Hexagonal Mo3SnTe8 from first principles

Mo3SnTe8 was modelled from Mo3SnS8 (P-6m2; itself made from MoS2 by substitution) by replacing S by Te.

The geometry is from r2SCAN+rVV10 (VASP, 450 eV cutoff) under symmetry constraints. Values from rev-vdW-DF2 (VASP) follow a separate relaxation.

Computing times, on virtual CPUs of a shared Intel Xeon server
Method | k-points | One run
r2SCAN+rVV10 (VASP) | 10×10×1 | 7.8 min on 16 CPUs
rev-vdW-DF2 (VASP) | 10×10×1 | 6.2 min on 12 CPUs
r2SCAN (VASP) | 10×10×1 | 26 min on 1 CPU
One run is the wall time to compute the 12-atom cell from scratch, at fixed geometry with those k-points, plus any analysis of its bands, orbitals and charges, which differs between methods.

A machine-learned potential finds that this structure, once disturbed, distorts and gains at least 34 meV per atom. The density of states is a broadened average over interpolated bands, and can be 20% or more from the value at the Fermi level itself.

The crystal is hexagonal (P-6m2). Its primitive cell in extended XYZ format, in Å:
12
Lattice="-1.7908 3.1018 0 -1.7908 -3.1018 0 0 0 29.1866" pbc="T T T"
Te -1.791 -1.034 5.28
Te -1.791 1.034 1.784
Te -1.791 -1.034 8.847
Te -1.791 1.034 27.403
Te -1.791 -1.034 20.34
Te -1.791 1.034 16.852
Te -1.791 -1.034 23.907
Te -1.791 1.034 12.335
Mo -1.791 -1.034 0
Mo -1.791 1.034 7.064
Mo -1.791 1.034 22.122
Sn -1.791 -1.034 14.593

Formation energy (eV/atom): r2SCAN+rVV10 gives −0.180, rev-vdW-DF2 gives −0.163
Volume per atom (Å³): r2SCAN+rVV10 gives 27.02, rev-vdW-DF2 gives 26.43
Density of states within 0.4 eV of E_F (states/eV per atom): r2SCAN+rVV10 gives 0.21, rev-vdW-DF2 gives 0.26

It has no band gap in r2SCAN+rVV10, and the states at the Fermi level are mainly Te p.